Relaxed structures: Cd7Se6Te

In Cd7Se6Te, one Cd atom in 21 (site 5 of 7) was replaced by Cu, Ag or Bi. All runs used one cell of 42 atoms, in which the atoms and the lattice relaxed.

Cd7Se6Te (R3m), relaxed in HISS:
{"group": "R3m", "cell": {"a": 4.36, "c": 74.816}, "sites": [["Cd", "3a", 0, 0, 0.1446], ["Cd", "3a", 0, 0, 0.2849], ["Cd", "3a", 0, 0, 0.4311], ["Cd", "3a", 0, 0, 0.5715], ["Cd", "3a", 0, 0, 0.7116], ["Cd", "3a", 0, 0, 0.858], ["Cd", "3a", 0, 0, 0.9983], ["Se", "3a", 0, 0, 0.1092], ["Se", "3a", 0, 0, 0.2495], ["Se", "3a", 0, 0, 0.5361], ["Se", "3a", 0, 0, 0.6764], ["Se", "3a", 0, 0, 0.8227], ["Se", "3a", 0, 0, 0.9629], ["Te", "3a", 0, 0, 0.3934]]}

Cd7Se6Te (R3m), relaxed in HSE06:
{"group": "R3m", "cell": {"a": 4.386, "c": 75.244}, "sites": [["Cd", "3a", 0, 0, 0.1446], ["Cd", "3a", 0, 0, 0.2849], ["Cd", "3a", 0, 0, 0.431], ["Cd", "3a", 0, 0, 0.5715], ["Cd", "3a", 0, 0, 0.7116], ["Cd", "3a", 0, 0, 0.858], ["Cd", "3a", 0, 0, 0.9983], ["Se", "3a", 0, 0, 0.1092], ["Se", "3a", 0, 0, 0.2495], ["Se", "3a", 0, 0, 0.5361], ["Se", "3a", 0, 0, 0.6764], ["Se", "3a", 0, 0, 0.8226], ["Se", "3a", 0, 0, 0.963], ["Te", "3a", 0, 0, 0.3934]]}

Cu substituting for Cd (site 5 of 7) in Cd7Se6Te (R3m), 1 in 21, spin-polarized, relaxed in r2SCAN:
42
Lattice="-0.0014 -7.5325 0.0042 6.524 -3.765 -0.0042 2.1511 1.242 24.9686" pbc="T T T"
Cd 4.349 -7.53 0.17
Cd 2.176 -3.767 0.17
Cd 6.523 -3.766 0.179
Se 4.347 -7.533 2.809
Se 2.172 -3.767 2.809
Se 6.523 -3.766 2.819
Cd 2.178 -6.274 3.713
Cd 6.522 -6.281 3.709
Cd 4.344 -2.509 3.709
Se 6.523 -6.296 6.347
Se 4.331 -2.501 6.347
Se 2.193 -6.265 6.352
Cd 6.523 -8.813 7.251
Cd 4.373 -5.007 7.257
Cd 2.152 -1.242 7.251
Se 6.518 -8.958 9.887
Se 4.485 -4.942 9.896
Se 2.024 -1.174 9.887
Cd 4.344 -7.54 10.584
Cd 2.165 -3.766 10.584
Cu 6.514 -3.771 10.586
Se 6.501 -3.778 13.041
Se 4.33 -7.545 13.257
Se 2.154 -3.776 13.257
Cd 2.106 -6.316 14.019
Cd 6.503 -6.23 14.022
Cd 4.378 -2.551 14.022
Se 2.145 -6.293 16.709
Se 6.505 -6.276 16.71
Se 4.339 -2.526 16.71
Cd 6.505 -8.79 17.563
Cd 4.323 -5.036 17.563
Cd 2.163 -1.268 17.563
Te 6.5 -8.796 20.421
Te 4.324 -5.035 20.42
Te 2.155 -1.27 20.421
Cd 4.325 -7.544 21.624
Cd 2.152 -3.78 21.624
Cd 6.503 -3.777 21.61
Se 6.502 -3.778 24.24
Se 4.323 -7.544 24.251
Se 2.15 -3.782 24.251

Cu substituting for Cd (site 5 of 7) in Cd7Se6Te (R3m), 1 in 21, spin-polarized, relaxed in PBEsol:
42
Lattice="-0.0004 -7.4614 0.001 6.4619 -3.7303 -0.001 2.1483 1.2403 24.7711" pbc="T T T"
Cd 4.307 -7.46 0.171
Cd 2.155 -3.732 0.171
Cd 6.46 -3.732 0.183
Se 4.307 -7.461 2.786
Se 2.153 -3.731 2.786
Se 6.461 -3.731 2.799
Cd 2.157 -6.216 3.687
Cd 6.461 -6.223 3.686
Cd 4.303 -2.485 3.686
Se 2.17 -6.208 6.301
Se 6.461 -6.237 6.299
Se 4.291 -2.477 6.299
Cd 6.461 -8.728 7.202
Cd 4.328 -4.962 7.202
Cd 2.134 -1.232 7.202
Se 6.461 -8.88 9.814
Se 4.457 -4.888 9.815
Se 2.002 -1.157 9.814
Cd 4.307 -7.463 10.491
Cd 2.152 -3.731 10.491
Cu 6.46 -3.731 10.503
Se 6.458 -3.733 12.929
Se 4.304 -7.463 13.147
Se 2.15 -3.732 13.147
Cd 2.099 -6.249 13.908
Cd 6.458 -6.16 13.908
Cd 4.356 -2.519 13.908
Se 2.141 -6.225 16.578
Se 6.458 -6.21 16.577
Se 4.312 -2.494 16.577
Cd 6.458 -8.7 17.425
Cd 4.298 -4.98 17.425
Cd 2.156 -1.249 17.425
Te 6.455 -8.704 20.255
Te 4.3 -4.978 20.255
Te 2.151 -1.25 20.255
Cd 6.458 -3.733 21.443
Cd 4.3 -7.463 21.454
Cd 2.148 -3.736 21.454
Se 6.457 -3.733 24.047
Se 4.299 -7.464 24.055
Se 2.147 -3.737 24.055

Cu substituting for Cd (site 5 of 7) in Cd7Se6Te (R3m), 1 in 21, spin-polarized, relaxed in HISS (doubtful: the run may have ended in a false, metastable or unconverged electronic or spin state):
42
Lattice="0.0019 -7.4981 0.0003 6.4926 -3.7507 -0.0003 2.1621 1.2483 24.9259" pbc="T T T"
Cd 4.33 -7.498 0.17
Cd 2.166 -3.75 0.17
Cd 6.491 -3.751 0.18
Se 4.332 -7.498 2.794
Se 2.167 -3.748 2.794
Se 6.495 -3.749 2.805
Cd 6.496 -6.252 3.699
Cd 2.172 -6.245 3.699
Cd 4.328 -2.497 3.699
Se 6.497 -6.264 6.321
Se 2.185 -6.238 6.322
Se 4.319 -2.49 6.321
Cd 6.499 -8.767 7.23
Cd 4.352 -4.986 7.232
Cd 2.151 -1.237 7.23
Se 6.495 -8.891 9.85
Se 2.043 -1.178 9.85
Se 4.452 -4.929 9.853
Cd 4.332 -7.5 10.578
Cd 2.166 -3.747 10.578
Cu 6.494 -3.75 10.582
Se 6.487 -3.754 13.069
Se 4.325 -7.502 13.24
Se 2.16 -3.752 13.24
Cd 2.114 -6.279 14.007
Cd 6.489 -6.198 14.009
Cd 4.371 -2.53 14.009
Se 2.154 -6.255 16.696
Se 6.488 -6.246 16.698
Se 4.329 -2.507 16.698
Cd 6.489 -8.748 17.532
Cd 4.32 -5.005 17.532
Cd 2.163 -1.255 17.532
Te 6.49 -8.748 20.39
Te 4.324 -5.003 20.39
Te 2.163 -1.254 20.39
Cd 4.326 -7.5 21.59
Cd 2.162 -3.753 21.59
Cd 6.491 -3.752 21.582
Se 4.326 -7.5 24.201
Se 2.163 -3.752 24.201
Se 6.492 -3.751 24.196

Ag substituting for Cd (site 5 of 7) in Cd7Se6Te (R3m), 1 in 21, relaxed in r2SCAN:
42
Lattice="-0.0006 -7.5579 0.0017 6.5457 -3.7784 -0.0017 2.1726 1.2544 25.0981" pbc="T T T"
Cd 4.364 -7.558 0.169
Cd 2.182 -3.778 0.169
Cd 6.547 -3.777 0.163
Se 4.365 -7.557 2.804
Se 2.183 -3.778 2.804
Se 6.547 -3.777 2.798
Cd 2.182 -6.298 3.697
Cd 6.547 -6.295 3.695
Cd 4.367 -2.519 3.695
Se 2.177 -6.3 6.331
Se 6.547 -6.29 6.329
Se 4.371 -2.522 6.329
Cd 6.547 -8.808 7.228
Cd 4.359 -5.041 7.229
Cd 2.191 -1.263 7.228
Se 6.543 -8.828 9.857
Se 4.367 -5.036 9.86
Se 2.171 -1.256 9.857
Ag 6.541 -3.781 10.616
Cd 4.362 -7.561 10.667
Cd 2.178 -3.779 10.667
Se 4.355 -7.563 13.348
Se 2.172 -3.783 13.348
Se 6.535 -3.784 13.299
Cd 2.143 -6.32 14.146
Cd 6.536 -6.269 14.148
Cd 4.384 -2.541 14.148
Se 2.175 -6.302 16.851
Se 6.536 -6.307 16.852
Se 4.351 -2.522 16.852
Cd 6.536 -8.827 17.677
Cd 4.357 -5.042 17.677
Cd 2.169 -1.262 17.677
Te 6.536 -8.824 20.551
Te 4.355 -5.043 20.551
Te 2.172 -1.264 20.551
Cd 4.355 -7.563 21.748
Cd 2.173 -3.783 21.748
Cd 6.536 -3.784 21.75
Se 4.355 -7.563 24.373
Se 2.173 -3.783 24.373
Se 6.536 -3.784 24.374

Ag substituting for Cd (site 5 of 7) in Cd7Se6Te (R3m), 1 in 21, relaxed in PBEsol:
42
Lattice="-0.0006 -7.4883 0.0016 6.4853 -3.7437 -0.0016 2.153 1.243 24.8744" pbc="T T T"
Cd 4.323 -7.489 0.166
Cd 2.161 -3.744 0.166
Cd 6.486 -3.744 0.161
Se 4.323 -7.489 2.78
Se 2.161 -3.744 2.78
Se 6.485 -3.744 2.775
Cd 2.16 -6.241 3.666
Cd 6.484 -6.239 3.664
Cd 4.324 -2.497 3.664
Se 2.156 -6.243 6.279
Se 6.485 -6.232 6.277
Se 4.33 -2.5 6.277
Cd 6.485 -8.727 7.168
Cd 4.316 -4.996 7.169
Cd 2.17 -1.252 7.168
Se 6.483 -8.765 9.776
Se 4.343 -4.98 9.779
Se 2.136 -1.235 9.776
Ag 6.482 -3.746 10.533
Cd 4.322 -7.491 10.562
Cd 2.159 -3.744 10.562
Se 4.317 -7.492 13.223
Se 2.155 -3.747 13.223
Se 6.478 -3.748 13.163
Cd 2.126 -6.261 14.02
Cd 6.478 -6.21 14.022
Cd 4.346 -2.517 14.022
Se 2.157 -6.243 16.698
Se 6.478 -6.247 16.699
Se 4.313 -2.498 16.699
Cd 6.478 -8.744 17.525
Cd 4.319 -4.995 17.525
Cd 2.151 -1.25 17.525
Te 6.477 -8.742 20.364
Te 4.315 -4.997 20.364
Te 2.153 -1.252 20.364
Cd 4.315 -7.493 21.553
Cd 2.153 -3.748 21.553
Cd 6.476 -3.749 21.554
Se 4.314 -7.494 24.154
Se 2.152 -3.749 24.154
Se 6.475 -3.749 24.154

Ag substituting for Cd (site 5 of 7) in Cd7Se6Te (R3m), 1 in 21, relaxed in HSE06:
42
Lattice="-0.0035 -7.5687 0.0012 6.5564 -3.7814 -0.0012 2.1796 1.2584 25.1536" pbc="T T T"
Cd 4.371 -7.566 0.16
Cd 2.186 -3.782 0.16
Cd 6.559 -3.78 0.155
Se 4.371 -7.565 2.802
Se 2.187 -3.783 2.802
Se 6.559 -3.78 2.797
Cd 2.184 -6.306 3.696
Cd 6.557 -6.302 3.691
Cd 4.374 -2.52 3.691
Se 2.177 -6.31 6.337
Se 6.557 -6.298 6.332
Se 4.377 -2.523 6.332
Cd 6.551 -8.819 7.236
Cd 4.363 -5.048 7.226
Cd 2.191 -1.267 7.236
Se 6.549 -8.836 9.87
Se 4.37 -5.044 9.864
Se 2.175 -1.26 9.87
Cd 4.374 -7.564 10.699
Cd 2.189 -3.78 10.699
Ag 6.551 -3.785 10.667
Se 4.362 -7.57 13.38
Se 2.178 -3.788 13.38
Se 6.549 -3.786 13.352
Cd 2.149 -6.326 14.195
Cd 6.55 -6.277 14.196
Cd 4.392 -2.539 14.196
Se 2.18 -6.308 16.901
Se 6.549 -6.313 16.901
Se 4.36 -2.522 16.901
Cd 6.548 -8.836 17.73
Cd 4.367 -5.045 17.729
Cd 2.175 -1.262 17.73
Te 6.551 -8.83 20.604
Te 4.366 -5.046 20.604
Te 2.181 -1.262 20.604
Cd 4.354 -7.576 21.79
Cd 2.169 -3.792 21.79
Cd 6.541 -3.79 21.792
Se 4.365 -7.569 24.421
Se 2.18 -3.785 24.421
Se 6.552 -3.784 24.422

Bi substituting for Cd (site 5 of 7) in Cd7Se6Te (R3m), 1 in 21, relaxed in r2SCAN:
42
Lattice="0.0268 -7.6384 0.001 6.6017 -3.8424 -0.001 2.1862 1.2622 25.1292" pbc="T T T"
Cd 4.41 -7.657 0.113
Cd 2.202 -3.833 0.113
Cd 6.607 -3.84 0.098
Se 4.412 -7.66 2.777
Se 2.201 -3.83 2.777
Se 6.621 -3.831 2.76
Cd 2.238 -6.362 3.636
Cd 6.606 -6.37 3.581
Cd 4.415 -2.575 3.581
Se 6.595 -6.349 6.247
Se 4.427 -2.595 6.247
Se 2.237 -6.363 6.315
Cd 6.618 -8.895 7.021
Cd 2.234 -1.302 7.021
Cd 4.424 -5.1 7.222
Se 6.54 -8.644 9.693
Se 2.413 -1.495 9.693
Se 4.496 -5.058 9.895
Cd 4.305 -7.557 10.72
Cd 2.237 -3.974 10.72
Bi 7.077 -3.568 10.793
Se 4.343 -7.696 13.383
Se 2.135 -3.872 13.383
Se 6.537 -3.88 13.572
Cd 6.54 -6.485 14.285
Cd 2.206 -6.381 14.324
Cd 4.282 -2.574 14.285
Se 6.57 -6.419 16.935
Se 4.354 -2.582 16.935
Se 2.19 -6.39 16.966
Cd 6.583 -8.956 17.799
Cd 4.39 -5.119 17.808
Cd 2.164 -1.301 17.799
Te 6.592 -8.955 20.626
Te 4.387 -5.121 20.633
Te 2.17 -1.295 20.626
Cd 4.401 -7.667 21.754
Cd 6.585 -3.852 21.769
Cd 2.19 -3.836 21.754
Se 4.404 -7.669 24.399
Se 6.587 -3.851 24.412
Se 2.189 -3.833 24.399

Bi substituting for Cd (site 5 of 7) in Cd7Se6Te (R3m), 1 in 21, relaxed in PBEsol:
42
Lattice="0.0227 -7.5706 0.0083 6.545 -3.805 -0.0083 2.1264 1.2277 24.9165" pbc="T T T"
Cd 4.373 -7.587 0.107
Cd 2.184 -3.795 0.107
Cd 6.551 -3.802 0.086
Se 6.566 -3.793 2.728
Se 4.378 -7.586 2.751
Se 2.187 -3.791 2.751
Cd 6.555 -6.308 3.539
Cd 4.382 -2.545 3.539
Cd 2.219 -6.303 3.595
Se 6.549 -6.288 6.189
Se 4.396 -2.56 6.189
Se 2.227 -6.298 6.254
Cd 6.574 -8.813 6.953
Cd 2.222 -1.276 6.953
Cd 4.397 -5.045 7.13
Se 6.506 -8.572 9.611
Se 2.397 -1.455 9.611
Se 4.453 -5.013 9.796
Cd 4.297 -7.496 10.653
Cd 2.225 -3.906 10.653
Bi 6.935 -3.58 10.686
Se 4.256 -7.652 13.284
Se 2.069 -3.864 13.284
Se 6.419 -3.878 13.453
Cd 6.436 -6.452 14.179
Cd 2.123 -6.358 14.196
Cd 4.198 -2.576 14.179
Se 2.123 -6.358 16.82
Se 6.471 -6.386 16.803
Se 4.273 -2.578 16.803
Cd 6.486 -8.901 17.659
Cd 4.305 -5.098 17.656
Cd 2.102 -1.309 17.659
Te 6.492 -8.898 20.457
Te 4.305 -5.098 20.456
Te 2.108 -1.305 20.457
Cd 4.32 -7.619 21.574
Cd 2.13 -3.825 21.574
Cd 6.484 -3.84 21.584
Se 4.323 -7.621 24.196
Se 2.13 -3.821 24.196
Se 6.488 -3.838 24.203
